Trigonal Ba2SrPt3Sb3 from first principles

This crystal was derived from BaPtSb (P-6m2) by replacing 33.3% of the Ba by Sr in an ordered pattern.

Method
We optimised the atoms and lattice with plane-wave PBEsol, keeping the symmetry. For comparison we relaxed it with the machine-learned potential PET-MAD-S 1.6 and r2SCAN.

Computing times, on virtual CPUs of a shared Intel Xeon (Granite Rapids) server
Method | k-points | One run
PBEsol | 5×5×5 | 32 s on 1 CPU
r2SCAN | 5×5×5 | 75 s on 1 CPU
PET-MAD-S 1.6 | n/a | under 1 s on 1 CPU
One run is the wall time to compute the 9-atom cell from scratch, at fixed geometry with those k-points, plus any analysis of its bands, orbitals and charges, which differs between methods.

The density of states is a broadened average over interpolated bands, and can be 20% or more from the value at the Fermi level itself.

Properties
Property | Method and value
Formation energy (eV/atom) | PBEsol gives −0.919, PET-MAD-S 1.6 gives −1.088
Volume per atom (Å³) | PBEsol gives 28.00, PET-MAD-S 1.6 gives 28.98, r2SCAN gives 28.99
Bulk modulus (GPa) | PBEsol gives 66, PET-MAD-S 1.6 gives 65
Density of states within 0.4 eV of E_F (states/eV per atom) | PBEsol gives 0.55, r2SCAN gives 0.51
Shear modulus (GPa) | PBEsol gives 23, PET-MAD-S 1.6 gives 22
Debye temperature from elasticity (K) | PBEsol gives 180, PET-MAD-S 1.6 gives 177

It has no band gap in PBEsol, and the states at the Fermi level are mainly Pt d and Sb p.

Stability
At 0 K, PBEsol finds no imaginary vibration at the zone centre. Its PBEsol energy of mixing from BaPtSb and SrPtSb in the P-6m2 structure is +10 meV/atom.

Structure
The crystal is trigonal (R32). Its primitive cell in fractional coordinates:
a, b, c = 6.551, 6.551, 6.551 Å; α, β, γ = 73.49°, 73.49°, 73.49°
Sb 0.8358 0.5 0.1642
Sb 0.1642 0.8358 0.5
Sb 0.5 0.1642 0.8358
Sr 0 0 0
Ba 0.3342 0.3342 0.3342
Ba 0.6658 0.6658 0.6658
Pt 0.5 0.8323 0.1677
Pt 0.8323 0.1677 0.5
Pt 0.1677 0.5 0.8323